In4GaBAs6 (C222)

The starting structure is that of In2GaAs3 (I-4m2), with 1/2 of the Ga replaced by B in one ordered arrangement.

Method
The geometry is from r2SCAN (our DFT code, 500 eV cutoff) under symmetry constraints. Single-point runs followed with the hybrid HSE06 (our DFT code).

Computing times, on virtual CPUs of a shared AMD EPYC server
Method | k-points | One run
r2SCAN (our DFT code) | 6×6×6 | 2.9 min on 2 CPUs
PBEsol0+SOC (our DFT code) | 4×4×3 | 4.6 min on 12 CPUs
HSE06 (our DFT code) | 6×6×6 | 2.6 min on 12 CPUs
One run is the wall time to compute the 12-atom cell from scratch, at fixed geometry with those k-points, plus any analysis of its bands, orbitals and charges, which differs between methods.

For the thermal conductivity, force constants were fitted to randomly displaced supercells, with k-meshes of their own, for the phonons' Boltzmann equation with three-phonon, four-phonon and isotope scattering. The crystal is perfect, ordered and at its 0 K volume, and conduction and scattering by electrons are left out. With r2SCAN or PBEsol, half of about 90 measured crystals came within a fifth and nine in ten within a factor of 2, not counting the softest and most anharmonic, for which no value is given. A random alloy can conduct several times less than an ordered one, and tens of times less if its masses differ widely. A learned potential lacks long-range dipole forces, and is typically 10 to 25% from DFT.

Structure
Orthorhombic, C222 (No. 21), with a = 5.778 Å, b = 17.693 Å, c = 5.784 Å
B 2a (0, 0, 0)
Ga 2c (0, 1/2, 1/2)
As 4k (1/4, 1/4, 0.261), 8l (0.276, 0.5670, 0.221)
In 4g (0, 0.3388, 0), 4h (0, 0.1565, 1/2)

Stability
At 0 K, r2SCAN finds no imaginary vibration at the zone centre.

Properties
Property | r2SCAN | HSE06
Band gap (eV) | 0.11 | 0.44
Formation energy (eV/atom) | −0.224 | n/a
Volume per atom (Å³) | 24.64 | n/a
Mean lattice thermal conductivity at 300 K (W/(m K)) | 10.1 | n/a

The r2SCAN gap is so narrow that the bands may be crossed or inverted. The hybrid PBEsol0+SOC in our DFT code disagrees on the band gap, giving 0.81 eV. PBEsol in our DFT code disagrees on the formation energy, giving −0.070 eV/atom. G0W0@r2SCAN in the program VASP has no result, as it needs a gap in the underlying bands, and they have none. evGW0@r2SCAN in the program VASP has no result, as it needs a gap in the underlying bands, and they have none.